Tetragonal PtPdSb4 from first principles

PtPdSb4 was modelled from PtPdSn4 (P4/mmm) by replacing Sn by Sb.

How was it computed?
r2SCAN: meta-GGA DFT (VASP), gave the structure
PBEsol: plane-wave DFT (GPAW), relaxed for itself
PET-OMat-S: machine-learned potential, relaxed for itself

Computing times, on virtual CPUs of a shared Intel Xeon server
Method | k-points | One run
r2SCAN (VASP) | 9×9×6 | not given
PBEsol (GPAW) | 9×9×6 | 4.1 min on 2 CPUs
TM (VASP) | 9×9×6 | not given
PET-OMat-S | n/a | under 1 s on 1 CPU
PBEsol+DMFT (w2dynamics) | 8×8×6 | not given
One run is the wall time to compute the 6-atom cell from scratch, at fixed geometry with those k-points, plus any analysis of its bands, orbitals and charges, which differs between methods. DMFT's k-points and times are for primitive cells, which can have fewer atoms, and one run covers its bands and all the iterations of its loop.

The density of states is a broadened average over interpolated bands, and can be 20% or more from the value at the Fermi level itself.

Where are the atoms?
The crystal is tetragonal (P4/mmm). Its primitive cell in extended XYZ format, in Å:
6
Lattice="4.6616 0 0 0 4.6616 0 0 0 6.6022" pbc="T T T"
Pd 0 0 0
Sb 0 2.331 1.665
Sb 0 2.331 4.937
Sb 2.331 0 1.665
Sb 2.331 0 4.937
Pt 2.331 2.331 3.301

What does the calculation predict?
Method | Formation energy (eV/atom) | Volume per atom (Å³) | Bulk modulus (GPa) | Density of states at E_F (states/eV per atom)
r2SCAN | −0.238 | 23.91 | n/a | 0.29
PBEsol | −0.289 | 23.28 | n/a | 0.30
PET-OMat-S | −0.281 | 24.34 | 101 | n/a

It has no band gap in r2SCAN. Dynamical mean-field theory (PBEsol+DMFT in w2dynamics; U = 5.1 eV and J = 0.7 eV on Pd d; a static U of 2 eV on Sb p) describes the paramagnet at 600 K. Such results depend on U and J, and some true Mott insulators stay metals. The paramagnet is a Fermi liquid. It has a mass enhancement of 1.0 and no large unscreened d moment.

What is known of its stability?
At 0 K, PET-OMat-S finds no imaginary vibration in a supercell of 48 atoms.